Relaxed structures: InB3N4

Hydrostatic pressure was applied to InB3N4. The atoms and the lattice relaxed at each pressure.

InB3N4 (P-43m), relaxed in LAK (VASP):
{"group": "P-43m", "cell": {"a": 4.041}, "sites": [["B", "3c", 0, 0.5, 0.5], ["In", "1a", 0, 0, 0], ["N", "4e", 0.2833, 0.2833, 0.2833]]}

InB3N4 (P-43m), at 3 GPa, relaxed in r2SCAN (VASP):
{"group": "P-43m", "cell": {"a": 3.998}, "sites": [["B", "3c", 0, 0.5, 0.5], ["In", "1a", 0, 0, 0], ["N", "4e", 0.2836, 0.2836, 0.2836]]}

InB3N4 (P-43m), at 3 GPa, relaxed in PBEsol (Quantum ESPRESSO):
{"group": "P-43m", "cell": {"a": 3.98}, "sites": [["B", "3c", 0, 0.5, 0.5], ["In", "1a", 0, 0, 0], ["N", "4e", 0.2838, 0.2838, 0.2838]]}

InB3N4 (P-43m), at 3 GPa, relaxed in LAK (VASP):
{"group": "P-43m", "cell": {"a": 4.026}, "sites": [["B", "3c", 0, 0.5, 0.5], ["In", "1a", 0, 0, 0], ["N", "4e", 0.2835, 0.2835, 0.2835]]}

InB3N4 (P-43m), at 6 GPa, relaxed in r2SCAN (VASP):
{"group": "P-43m", "cell": {"a": 3.984}, "sites": [["B", "3c", 0, 0.5, 0.5], ["In", "1a", 0, 0, 0], ["N", "4e", 0.2837, 0.2837, 0.2837]]}

InB3N4 (P-43m), at 6 GPa, relaxed in PBEsol (Quantum ESPRESSO):
{"group": "P-43m", "cell": {"a": 3.967}, "sites": [["B", "3c", 0, 0.5, 0.5], ["In", "1a", 0, 0, 0], ["N", "4e", 0.284, 0.284, 0.284]]}

InB3N4 (P-43m), at 6 GPa, relaxed in LAK (VASP):
{"group": "P-43m", "cell": {"a": 4.012}, "sites": [["B", "3c", 0, 0.5, 0.5], ["In", "1a", 0, 0, 0], ["N", "4e", 0.2837, 0.2837, 0.2837]]}

InB3N4 (P-43m), at 12 GPa, relaxed in r2SCAN (VASP):
{"group": "P-43m", "cell": {"a": 3.959}, "sites": [["B", "3c", 0, 0.5, 0.5], ["In", "1a", 0, 0, 0], ["N", "4e", 0.284, 0.284, 0.284]]}

InB3N4 (P-43m), at 12 GPa, relaxed in PBEsol (Quantum ESPRESSO):
{"group": "P-43m", "cell": {"a": 3.941}, "sites": [["B", "3c", 0, 0.5, 0.5], ["In", "1a", 0, 0, 0], ["N", "4e", 0.2843, 0.2843, 0.2843]]}

InB3N4 (P-43m), at 12 GPa, relaxed in LAK (VASP):
{"group": "P-43m", "cell": {"a": 3.985}, "sites": [["B", "3c", 0, 0.5, 0.5], ["In", "1a", 0, 0, 0], ["N", "4e", 0.284, 0.284, 0.284]]}
